Relaxed structures: HfTiB2

Superlattices of HfTiB2 and HfTiC2 were built with (100) interfaces. Each has n planes of B and then n of C, and n was varied. Indices refer to the conventional cell of the ordered crystal (Pmc21). Each stands free: its atoms and lattice relaxed, so the two kinds of layer share one in-plane lattice. The two pure crystals are given unstrained, in the same structure.

HfTiBC (Pmc21), 1 + 1 superlattice, relaxed in PBEsol (VASP):
{"group": "Pmc2_1", "cell": {"a": 2.957, "b": 4.814, "c": 6.12}, "sites": [["B", "2b", 0.5, 0.1436, 0.9719], ["C", "2a", 0, 0.3113, 0.0203], ["Hf", "2b", 0.5, 0.3815, 0.3267], ["Ti", "2a", 0, 0.1125, 0.6811]]}
